Computed properties of BAl3Sb2As2 (Cmm2)

BAl3Sb2As2 was built from GaAl3P2As2 (Cmm2; itself made from AlP by substitution) by replacing Ga by B, then replacing P by Sb.

How was it computed?
The geometry is from r2SCAN (VASP, 520 eV cutoff) under symmetry constraints. Single-point runs followed with the hybrid HSE06 (VASP) and RPA@r2SCAN (VASP). Values from PBEsol (VASP) follow a separate relaxation.

Computing times, on virtual CPUs of a shared Intel Xeon server
Method | k-points | One run
r2SCAN (VASP) | 7×7×7 | not given
r2SCAN (GPAW) | 7×7×7 | 8.9 min on 8 CPUs
PBEsol (VASP) | 7×7×7 | not given
TASK (VASP) | 7×7×7 | not given
SCAN (GPAW) | 7×7×7 | 5.7 min on 6 CPUs
HSE06 (VASP) | 4×4×4 | not given
HSE12s (VASP) | 4×4×4 | not given
RPA@r2SCAN (VASP) | n/a | not given
One run is the wall time to compute the 8-atom cell from scratch, at fixed geometry with those k-points, plus any analysis of its bands, orbitals and charges, which differs between methods. The RPA's time for a cell covers about twenty starts of its program, on the primitive cell and several k-meshes, which count as one run.

Spin-orbit coupling is left out of the properties listed below, though the crystal holds Sb. The RPA's numerical error is about 5 meV per atom in a crystal with a clear gap and 15 in one without, or at times three times that, so it doesn't resolve smaller differences. The density of states is a broadened average over interpolated bands, and can be 20% or more from the value at the Fermi level itself.

What does the calculation predict?
Band gap (eV): r2SCAN gives 0.09, HSE06 gives 0.46, PBEsol gives 0.00
Formation energy (eV/atom): r2SCAN gives −0.133, PBEsol gives −0.005, RPA@r2SCAN gives −0.198
Volume per atom (Å³): r2SCAN gives 23.37, PBEsol gives 23.20
Density of states at E_F (states/eV per atom): PBEsol gives 0.03

What is known of its stability?
At 0 K, the machine-learned potential PET-OMat-S finds no imaginary vibration in a supercell of 64 atoms.

Where are the atoms?
Orthorhombic, Cmm2 (No. 35), with a = 8.047 Å, b = 8.117 Å, c = 5.724 Å
Al 4c (1/4, 1/4, 0.979), 2a (0, 0, 0.522)
Sb 4e (0, 0.269, 0.272)
B 2b (0, 1/2, 0.515)
As 4d (0.273, 0, 0.731)